Monoclinic PbGeSi from first principles

This crystal was derived from SnGeSi (C2/m; itself made from Ge by substitution) by replacing Sn by Pb.

Structure relaxed by r2SCAN in a DFT program. Relaxed separately: PBEsol.

Computing times, on virtual CPUs of a shared Intel Xeon server
Method | k-points | One run
r2SCAN | 9×7×9 | 2.4 min on 1 CPU
PBEsol | 9×7×9 | 81 s on 1 CPU
r2SCAN+rVV10 | 9×7×9 | 95 s on 1 CPU
HSE06 | 7×6×7 | 2.1 min on 6 CPUs
HSE12+SOC | 5×4×5 | 4.8 min on 6 CPUs
One run is the wall time to compute the 6-atom cell from scratch, at fixed geometry with those k-points, plus any analysis of its bands, orbitals and charges, which differs between methods.

For the thermal conductivity, force constants were fitted to randomly displaced supercells, with k-meshes of their own, for the phonons' Boltzmann equation with three-phonon, four-phonon and isotope scattering. The crystal is perfect, ordered and at its 0 K volume, and conduction and scattering by electrons are left out. With r2SCAN or PBEsol, half of about 90 measured crystals came within a fifth and nine in ten within a factor of 2, not counting the softest and most anharmonic, for which no value is given. Where a gap was too narrow for Born charges, long-range dipole forces are left out, which in tests changed a value by up to about 10%. A random alloy can conduct several times less than an ordered one, and tens of times less if its masses differ widely. A learned potential lacks long-range dipole forces, and is typically 10 to 25% from DFT.

The crystal is monoclinic (C2/m). Its primitive cell in extended XYZ format, in Å:
6
Lattice="0 4.1976 0 -2.5628 0 5.5261 7.0043 -2.0988 -0.0202" pbc="T T T"
Si 2.586 2.099 2.241
Si 1.855 0 3.265
Ge 4.948 2.099 1.787
Ge -0.507 0 3.719
Pb -1.1 2.099 5.317
Pb 5.541 0 0.189

Formation energy (eV/atom): r2SCAN gives 0.223, PBEsol gives 0.254
Volume per atom (Å³): r2SCAN gives 27.04, PBEsol gives 26.84
Mean lattice thermal conductivity at 300 K (W/(m K)): r2SCAN gives 12.9, PBEsol gives 8.5
Bulk modulus (GPa): PBEsol gives 54

It has no band gap in r2SCAN. It has none in HSE06 either.

At 0 K, r2SCAN finds no imaginary vibration at the zone centre, though the machine-learned potential PET-OMat-S finds a vibration that is very soft or unstable. In r2SCAN it is unstable against its elements.